Relaxed structures: SnZrF6

Sheets with different numbers of (010) layers were taken from layered SnZrF6, stacked as in the bulk. Each sheet stands free in vacuum, and its atoms and in-plane lattice relaxed.

SnZrF6 (P2/c), relaxed in rev-vdW-DF2 (Quantum ESPRESSO):
{"group": "P2/c", "cell": {"a": 6.616, "b": 5.182, "c": 7.438, "beta": 120.38}, "sites": [["F", "4g", 0.1137, 0.3095, 0.0307], ["F", "4g", 0.2361, 0.1936, 0.4138], ["F", "4g", 0.3032, 0.3233, 0.8095], ["Sn", "2f", 0.5, 0.0152, 0.75], ["Zr", "2e", 0, 0.4816, 0.25]]}

A sheet of SnZrF6 (P2/c), 1 layer, relaxed in rev-vdW-DF2 (Quantum ESPRESSO):
16
Lattice="6.6022 -0.2613 0 -3.1001 6.4196 0 0 0 18.0543" pbc="T T F"
Sn 4.177 1.409 6.816
F 3.624 3.569 7.322
F 1.629 5.668 7.322
F 1.167 3.143 7.975
F -2.516 6.356 7.975
F 2.766 1.105 8.334
F 5.587 1.712 8.334
Zr 2.627 4.619 8.766
Zr 0.876 1.54 9.289
F -2.085 4.446 9.72
F 0.736 5.053 9.72
F 6.019 -0.198 10.08
F 2.335 3.016 10.08
F 1.873 0.49 10.733
F -0.122 2.589 10.733
Sn -0.675 4.749 11.238

A sheet of SnZrF6 (P2/c), 2 layers, relaxed in rev-vdW-DF2 (Quantum ESPRESSO):
32
Lattice="6.6267 -0.1159 0 -2.9714 6.3954 0 0 0 23.2059" pbc="T T F"
Sn 4.227 1.512 6.697
F 3.688 3.632 7.321
F 1.795 5.787 7.321
F 1.212 3.245 7.937
F -2.355 6.29 7.937
F 2.788 1.137 8.174
F 5.666 1.887 8.174
Zr 2.742 4.71 8.792
Zr 0.914 1.57 9.129
F 4.552 4.318 9.789
F 0.931 5.101 9.789
F 6.011 0.046 9.975
F 2.444 2.978 9.975
F 1.888 0.54 10.614
F -0.06 2.6 10.614
Sn -0.572 4.768 11.372
Sn 4.227 1.512 11.834
F 3.715 3.68 12.592
F 1.768 5.74 12.592
F 1.212 3.301 13.231
F -2.355 6.234 13.231
F 2.724 1.178 13.417
F -0.896 1.961 13.417
Zr 2.742 4.71 14.077
Zr 0.914 1.57 14.414
F -2.011 4.393 15.032
F 0.867 5.142 15.032
F 6.011 -0.011 15.269
F 2.444 3.035 15.269
F 1.86 0.493 15.885
F -0.032 2.647 15.885
Sn -0.572 4.768 16.509
